Relaxed structures: Ba3Cu2Fe2O5Se2

One point defect at a time was put into Ba3Cu2Fe2O5Se2: Fe-on-Cu antisite; Se vacancy. The perfect cell has 28 atoms. Its lattice was held, and the atoms relaxed.

Ba3Cu2Fe2O5Se2 (I4/mmm), spin-polarized, not the ground state, relaxed in PBEsol:
{"group": "I4/mmm", "cell": {"a": 3.964, "c": 28.298}, "sites": [["Ba", "2a", 0, 0, 0], ["Ba", "4e", 0, 0, 0.1371], ["Cu", "4d", 0, 0.5, 0.25], ["Fe", "4e", 0, 0, 0.4325], ["O", "2b", 0, 0, 0.5], ["O", "8g", 0, 0.5, 0.0756], ["Se", "4e", 0, 0, 0.3014]]}

Ba3Cu2Fe2O5Se2 (I4/mmm), spin-polarized, not the ground state, relaxed in r2SCAN:
{"group": "I4/mmm", "cell": {"a": 4.036, "c": 28.606}, "sites": [["Ba", "2a", 0, 0, 0], ["Ba", "4e", 0, 0, 0.1375], ["Cu", "4d", 0, 0.5, 0.25], ["Fe", "4e", 0, 0, 0.4333], ["O", "2b", 0, 0, 0.5], ["O", "8g", 0, 0.5, 0.0767], ["Se", "4e", 0, 0, 0.3008]]}

A neutral Fe-on-Cu antisite in Ba3Cu2Fe2O5Se2 (I4/mmm), 28-atom cell, spin-polarized, not the ground state, relaxed in PBEsol:
{"group": "C222", "cell": {"a": 5.606, "b": 28.298, "c": 5.606}, "sites": [["Ba", "4k", 0.25, 0.25, 0.7503], ["Ba", "8l", 0.2491, 0.3853, 0.7509], ["Cu", "2a", 0, 0, 0], ["Cu", "2b", 0, 0.5, 0], ["Cu", "2c", 0, 0.5, 0.5], ["Fe", "2d", 0, 0, 0.5], ["Fe", "8l", 0.2497, 0.1825, 0.2503], ["O", "4g", 0, 0.174, 0], ["O", "4g", 0, 0.3257, 0], ["O", "4h", 0, 0.1739, 0.5], ["O", "4h", 0, 0.326, 0.5], ["O", "4k", 0.25, 0.25, 0.2501], ["Se", "8l", 0.2475, 0.0509, 0.2525]]}

A neutral Fe-on-Cu antisite in Ba3Cu2Fe2O5Se2 (I4/mmm), 28-atom cell, spin-polarized, not the ground state, relaxed in r2SCAN:
{"group": "C222", "cell": {"a": 5.707, "b": 28.606, "c": 5.707}, "sites": [["Ba", "4k", 0.25, 0.25, 0.7498], ["Ba", "8l", 0.2493, 0.1149, 0.7495], ["Cu", "2a", 0, 0, 0], ["Cu", "2c", 0, 0.5, 0.5], ["Cu", "2d", 0, 0, 0.5], ["Fe", "2b", 0, 0.5, 0], ["Fe", "8l", 0.2498, 0.3165, 0.2498], ["O", "4g", 0, 0.173, 0], ["O", "4g", 0, 0.3272, 0], ["O", "4h", 0, 0.1731, 0.5], ["O", "4h", 0, 0.3271, 0.5], ["O", "4k", 0.25, 0.25, 0.2498], ["Se", "8l", 0.2495, 0.4497, 0.2495]]}

A neutral Se vacancy in Ba3Cu2Fe2O5Se2 (I4/mmm), 28-atom cell, spin-polarized, not the ground state, relaxed in PBEsol:
27
Lattice="3.9643 3.9643 0 3.9643 -3.9643 0 -1.9822 -1.9822 -14.1492" pbc="T T T"
Fe 3.964 0 -12.252
Fe 0 0 -12.246
O 1.983 -3.964 -12.009
O 0 -1.982 -12.009
O 3.964 -1.983 -12.009
O 1.982 0 -12.009
Ba 1.982 1.982 -10.255
Ba 1.982 -1.982 -10.238
Se 0 0 -8.426
Se 3.964 0 -8.426
Cu 4.176 -1.982 -7.002
Cu 5.947 -0.211 -7.002
Cu 1.982 0.211 -7.002
Cu 3.753 1.982 -7.002
Se 1.982 -1.982 -5.705
Ba 0 0 -3.914
Ba 3.964 0 -3.913
O 3.978 -1.982 -2.196
O 1.982 0.014 -2.196
O 5.947 -0.014 -2.196
O 3.95 1.982 -2.196
Fe 1.982 -1.982 -1.951
Fe 1.982 1.982 -1.944
O 1.982 -1.982 -0.028
Ba 0 0 -0.011
Ba 3.964 0 -0.007
O 1.982 1.982 -0.022

A neutral Se vacancy in Ba3Cu2Fe2O5Se2 (I4/mmm), 28-atom cell, spin-polarized, not the ground state, relaxed in r2SCAN:
27
Lattice="4.0356 4.0356 0 4.0356 -4.0356 0 -2.0178 -2.0178 -14.3029" pbc="T T T"
Fe 0 0 -12.398
Fe 4.036 0 -12.41
O 2.019 -4.035 -12.11
O 0.001 -2.017 -12.11
O 4.035 -2.019 -12.11
O 2.017 -0.001 -12.11
Ba 2.018 2.018 -10.356
Ba 2.018 -2.018 -10.321
Se 0 0 -8.505
Se 4.036 0 -8.503
Cu 4.299 -2.018 -7.073
Cu 6.053 -0.263 -7.073
Cu 2.018 0.263 -7.073
Cu 3.772 2.018 -7.073
Se 2.018 -2.018 -5.783
Ba 0 0 -3.98
Ba 4.036 0 -3.981
O 4.045 -2.018 -2.259
O 2.018 0.01 -2.259
O 6.053 -0.01 -2.259
O 4.026 2.018 -2.259
Fe 2.018 -2.018 -1.955
Fe 2.018 2.018 -1.927
O 2.018 -2.018 -0.032
Ba 0 0 -0.011
Ba 4.036 0 -0.002
O 2.018 2.018 -0.016
